Crystal record: Tm6Fe6P17 (I-43m)

The starting structure is that of Ce6Ni6P17 (I-43m), with Ce replaced by Tm, and Ni replaced by Fe.

Method
VASP relaxed the atoms and the lattice in PBE, with PBE PAW potentials (P, Fe_pv, Tm_3), a 520 eV cutoff, Gaussian smearing of 0.1 eV and 4×4×4 k-points along the computed cell's own vectors. The spins are collinear and spin–orbit coupling is left out, so no moment has an orbital part. An atom's moment is the part within a sphere round it, so the atoms' moments needn't add up to the cell's. In a test, such moments on V to Ni lay typically 0.2 to 0.4 μB from measured ordered moments. In a test, a search of spin orders like the one below ended with antiparallel spins for three in four known antiferromagnets, and with parallel ones for seven in eight ferromagnets.

Computing times, on virtual CPUs of a shared server
Method | k-points | Work | Runs | Total CPU time
PBE (VASP) | 4×4×4 | 1 cell of 29 atoms, relaxed | 5 | 10 h
A total includes any relaxation, mostly from another method's geometry, and further runs for band edges, spin states, other properties or references, whose cells and meshes can differ.

A machine-learned potential finds that the relaxed structure, once disturbed, distorts and gains about 19 meV per atom or more. The 4f electrons of Tm are frozen in the core, as in Tm³⁺, so no computed moment includes theirs. By Hund's rules the free ion has 7 μB, from spin and orbit together, and a crystal's field can lower that. The PBE formation energy is against the pure elements, each relaxed by the same method, and has no fitted corrections. In a test on known compounds, such values lay typically 0.05 eV per atom from measured enthalpies, and over 0.18 in one case of ten. It doesn't show whether the crystal is stable against other compounds.

Structure
The crystal is cubic (I-43m). Its 29-atom cell in fractional coordinates:
a, b, c = 8.581, 8.581, 8.581 Å; α, β, γ = 109.47°, 109.47°, 109.47°
P 0.6277 0.2269 0
P 0.4008 0.7731 0.7731
P 0.6277 0 0.2269
P 0.2269 0.6277 0
P 0 0.6277 0.2269
P 0.7731 0.4008 0.7731
P 0.7731 0.7731 0.4008
P 0 0.2269 0.6277
P 0.2269 0 0.6277
P 0.3723 0.3723 0.5992
P 0.5992 0.3723 0.3723
P 0.3723 0.5992 0.3723
P 0.4064 0 0
P 0 0.4064 0
P 0 0 0.4064
P 0.5936 0.5936 0.5936
P 0 0 0
Fe 0.5 0.75 0.25
Fe 0.75 0.5 0.25
Fe 0.25 0.75 0.5
Fe 0.25 0.5 0.75
Fe 0.5 0.25 0.75
Fe 0.75 0.25 0.5
Tm 0 0.7156 0.7156
Tm 0.2844 0 0.2844
Tm 0.2844 0.2844 0
Tm 0 0.2844 0.2844
Tm 0.7156 0 0.7156
Tm 0.7156 0.7156 0

Spin moments in μB, without the 4f electrons of Tm, in the same order of atoms:
PBE: −0.01 −0.01 −0.01 −0.01 −0.01 −0.01 −0.01 −0.01 −0.01 −0.01 −0.01 −0.01 −0.01 −0.01 −0.01 −0.01 0.00 0.86 0.86 0.86 0.86 0.86 0.86 −0.02 −0.02 −0.02 −0.02 −0.02 −0.02

Results
Net spin moment of the 29-atom cell, without the 4f electrons of Tm: PBE gives 4.98 μB
Formation energy: PBE gives −0.642 eV/atom
Volume: PBE gives 16.78 Å³ per atom

In PBE the state given has parallel spins, and no gap or one of under 0.1 eV. Its spins started with sizes of 3 μB on Fe. The crystal was first relaxed from a start with parallel spins, and two other patterns of signs were then tried at that geometry. The first state is the one given. The nearest other had antiparallel spins that cancel, and lay 24 meV per atom of Fe above it. An order that wasn't tried may lie lower. The relaxation kept the symmetry of the atoms and their starting spins. Any distortions of under 0.02 Å were then averaged out.